CdMg4S3Te2 (Imm2)

This crystal was built from CdZn4S3Te2 (Imm2; itself made from ZnS by substitution) by replacing Zn by Mg.

How was it computed?
The geometry is from r2SCAN (VASP, 450 eV cutoff) under symmetry constraints. Single-point runs followed with the hybrid HSE06 (VASP). Values from PBEsol (VASP) follow a separate relaxation.

Computing times, on virtual CPUs of a shared Intel Xeon server
Method | k-points | One run
r2SCAN (VASP) | 7×7×7 | 5.4 min on 4 CPUs
PBEsol (VASP) | 7×7×7 | 3.9 min on 1 CPU
SCAN (VASP) | 7×7×7 | 19 min on 2 CPUs
HLE17 (VASP) | 7×7×7 | 9.6 min on 2 CPUs
TPSSh (VASP) | 4×4×4 | 3.2 min on 16 CPUs
HSE06 (VASP) | 4×4×4 | 3.7 min on 16 CPUs
One run is the wall time to compute the 10-atom cell from scratch, at fixed geometry with those k-points, plus any analysis of its bands, orbitals and charges, which differs between methods.

Spin-orbit coupling is left out of the properties listed below, though the crystal holds Te. The formation energy's elemental references include the S8 molecule.

Where are the atoms?
The crystal is orthorhombic (Imm2). Its primitive cell in fractional coordinates:
a, b, c = 4.279, 4.287, 15.025 Å; α, β, γ = 98.2°, 81.81°, 90°
S 0.6571 0.8429 0.6859
S 0.2419 0.2581 0.5161
S 0.4535 0.0465 0.093
Mg 0.9965 0.0035 0.0069
Mg 0.6134 0.3866 0.7733
Mg 0.1993 0.8007 0.6014
Mg 0.7852 0.2148 0.4296
Cd 0.4045 0.5955 0.1911
Te 0.8436 0.6564 0.3128
Te 0.0551 0.4449 0.8899

What does the calculation predict?
Property | Method and value
Band gap (eV) | r2SCAN gives 1.92, HSE06 gives 2.25, PBEsol gives 1.42
Formation energy (eV/atom) | r2SCAN gives −1.233, PBEsol gives −1.012
Volume per atom (Å³) | r2SCAN gives 27.00, PBEsol gives 26.70
Harmonic-mean electron mass (m_e) | r2SCAN gives 0.263, PBEsol gives 0.211
Harmonic-mean hole mass (m_e) | r2SCAN gives 0.60, PBEsol gives 0.58

In r2SCAN the gap is indirect; the valence edge is mainly Te p.

What is known of its stability?
At 0 K, the machine-learned potential PET-OMAD-S finds no imaginary vibration in a supercell of 40 atoms.